Relaxed structures: Ti2CN

Shear strain was applied to Ti2CN between [001] and [100]. The strain is the decrease of the right angle between them, in hundredths of a radian. Only the atoms relaxed in the strained cells.

Ti2CN (Cmmm), +1.2% shear strain between [001] and [100], relaxed in r2SCAN (VASP):
{"group": "C2/m", "cell": {"a": 4.285, "b": 12.857, "c": 4.281, "beta": 90.69}, "sites": [["C", "2d", 0, 0.5, 0.5], ["C", "4g", 0, 0.3324, 0], ["N", "2a", 0, 0, 0], ["N", "4h", 0, 0.1656, 0.5], ["Ti", "2b", 0, 0.5, 0], ["Ti", "2c", 0, 0, 0.5], ["Ti", "4g", 0, 0.1679, 0], ["Ti", "4h", 0, 0.3346, 0.5]]}

Ti2CN (Cmmm), +1.2% shear strain between [001] and [100], relaxed in PBEsol (VASP):
{"group": "C2/m", "cell": {"a": 4.25, "b": 12.752, "c": 4.247, "beta": 90.69}, "sites": [["C", "2d", 0, 0.5, 0.5], ["C", "4g", 0, 0.3325, 0], ["N", "2a", 0, 0, 0], ["N", "4h", 0, 0.1658, 0.5], ["Ti", "2b", 0, 0.5, 0], ["Ti", "2c", 0, 0, 0.5], ["Ti", "4g", 0, 0.1673, 0], ["Ti", "4h", 0, 0.3338, 0.5]]}

Ti2CN (Cmmm), +2.4% shear strain between [001] and [100], relaxed in r2SCAN (VASP):
{"group": "C2/m", "cell": {"a": 4.285, "b": 12.857, "c": 4.281, "beta": 91.38}, "sites": [["C", "2d", 0, 0.5, 0.5], ["C", "4g", 0, 0.3324, 0], ["N", "2a", 0, 0, 0], ["N", "4h", 0, 0.1656, 0.5], ["Ti", "2b", 0, 0.5, 0], ["Ti", "2c", 0, 0, 0.5], ["Ti", "4g", 0, 0.1679, 0], ["Ti", "4h", 0, 0.3346, 0.5]]}

Ti2CN (Cmmm), +2.4% shear strain between [001] and [100], relaxed in PBEsol (VASP):
{"group": "C2/m", "cell": {"a": 4.25, "b": 12.752, "c": 4.247, "beta": 91.38}, "sites": [["C", "2d", 0, 0.5, 0.5], ["C", "4g", 0, 0.3325, 0], ["N", "2a", 0, 0, 0], ["N", "4h", 0, 0.1658, 0.5], ["Ti", "2b", 0, 0.5, 0], ["Ti", "2c", 0, 0, 0.5], ["Ti", "4g", 0, 0.1672, 0], ["Ti", "4h", 0, 0.3338, 0.5]]}

Ti2CN (Cmmm), +3.6% shear strain between [001] and [100], relaxed in r2SCAN (VASP):
{"group": "C2/m", "cell": {"a": 4.286, "b": 12.857, "c": 4.282, "beta": 92.06}, "sites": [["C", "2d", 0, 0.5, 0.5], ["C", "4g", 0, 0.3324, 0], ["N", "2a", 0, 0, 0], ["N", "4h", 0, 0.1656, 0.5], ["Ti", "2b", 0, 0.5, 0], ["Ti", "2c", 0, 0, 0.5], ["Ti", "4g", 0, 0.1679, 0], ["Ti", "4h", 0, 0.3346, 0.5]]}

Ti2CN (Cmmm), +3.6% shear strain between [001] and [100], relaxed in PBEsol (VASP):
{"group": "C2/m", "cell": {"a": 4.25, "b": 12.752, "c": 4.247, "beta": 92.06}, "sites": [["C", "2d", 0, 0.5, 0.5], ["C", "4g", 0, 0.3325, 0], ["N", "2a", 0, 0, 0], ["N", "4h", 0, 0.1657, 0.5], ["Ti", "2b", 0, 0.5, 0], ["Ti", "2c", 0, 0, 0.5], ["Ti", "4g", 0, 0.1672, 0], ["Ti", "4h", 0, 0.3338, 0.5]]}
